Al5B2P7 (R3m)

This crystal was derived from Ga5B2N7 (R3m; itself made from GaN by substitution) by replacing Ga by Al, then replacing N by P.

r2SCAN: meta-GGA DFT (VASP), gave the structure
HSE06: hybrid DFT (VASP), at the r2SCAN geometry
PBEsol: plane-wave DFT (VASP), relaxed for itself

Computing times, on virtual CPUs of a shared AMD EPYC server
Method | k-points | One run
r2SCAN (VASP) | 8×8×8 | 4.9 min on 4 CPUs
PBEsol (VASP) | 8×8×8 | 3.6 min on 2 CPUs
HSE06 (VASP) | 4×4×4 | 6.6 min on 16 CPUs
One run is the wall time to compute the 14-atom cell from scratch, at fixed geometry with those k-points, plus any analysis of its bands, orbitals and charges, which differs between methods.

The formation energy's elemental references include orthorhombic P.

data_Al5B2P7
_symmetry_space_group_name_H-M 'R3m'
_symmetry_Int_Tables_number 160
_cell_length_a 3.688
_cell_length_b 3.688
_cell_length_c 64.237
_cell_angle_alpha 90
_cell_angle_beta 90
_cell_angle_gamma 120
loop_
_atom_site_label
_atom_site_fract_x
_atom_site_fract_y
_atom_site_fract_z
B1 0 0 0.5732
B2 0 0 0.7146
P1 0 0 0.321
P2 0 0 0.6039
P3 0 0 0.8969
P4 0 0 0.1796
P5 0 0 0.4625
P6 0 0 0.7453
P7 0 0 0.0383
Al1 0 0 0.0015
Al2 0 0 0.2844
Al3 0 0 0.8601
Al4 0 0 0.143
Al5 0 0 0.4259

Band gap (eV): r2SCAN gives 1.43, HSE06 gives 1.84, PBEsol gives 0.93
Formation energy (eV/atom): r2SCAN gives −0.442, PBEsol gives −0.308
Volume per atom (Å³): r2SCAN gives 18.02, PBEsol gives 17.91
Harmonic-mean electron mass (m_e): r2SCAN gives 0.365, PBEsol gives 0.346
Harmonic-mean hole mass (m_e): r2SCAN gives 0.36, PBEsol gives 0.34

In r2SCAN the gap is indirect; the valence edge is mainly P p; the conduction edge is mainly P s, Al p and B p.

At 0 K, the machine-learned potential PET-OMAD-S finds no imaginary vibration in a supercell of 56 atoms.